Crystal record: Zr2CrSi6 (C222)

This crystal was modelled from Ti2CrSi6 (C222) by replacing Ti by Zr.

PBE: plane-wave DFT (VASP), gave the structure
PET-OMat-S: machine-learned potential, relaxed for itself

Computing times, on virtual CPUs of a shared server
Method | k-points | One run
PBE (VASP) | 9×9×5 | 2.9 min on 2 CPUs
r2SCAN+rVV10 (VASP) | 9×9×5 | 5.9 min on 6 CPUs
PET-OMat-S | n/a | under 1 s on 1 CPU
One run is the wall time to compute the 9-atom cell from scratch, at fixed geometry with those k-points, plus any analysis of its bands, orbitals and charges, which differs between methods.

The density of states is a broadened average over interpolated bands, and can be 20% or more from the value at the Fermi level itself. The properties listed below are for a state with no moment on Cr. A review of the runs doubts the density of states, as the average over energy may be far from the value at the Fermi level itself, and can even change the other way.

The crystal is orthorhombic (C222). Its primitive cell in POSCAR format:
Zr2CrSi6
1.0
2.3961 -4.2741 0
2.3961 4.2741 0
0 0 6.6607
Si Zr Cr
6 2 1
Direct
0.1623 0.8377 0
0.167 0.3159 0.6824
0.6841 0.833 0.3176
0.8377 0.1623 0
0.833 0.6841 0.6824
0.3159 0.167 0.3176
0.5 0 0.6624
0 0.5 0.3376
0.5 0.5 0

Method | Formation energy (eV/atom) | Volume per atom (Å³) | Bulk modulus (GPa) | Density of states at E_F (states/eV per atom)
PBE | −0.391 | 15.16 | n/a | 0.34
PET-OMat-S | −0.373 | 15.08 | 131 | n/a

It has no band gap in PBE, and the states at the Fermi level are mainly Cr d and Zr d.

At 0 K, PET-OMat-S finds no imaginary vibration in a supercell of 72 atoms.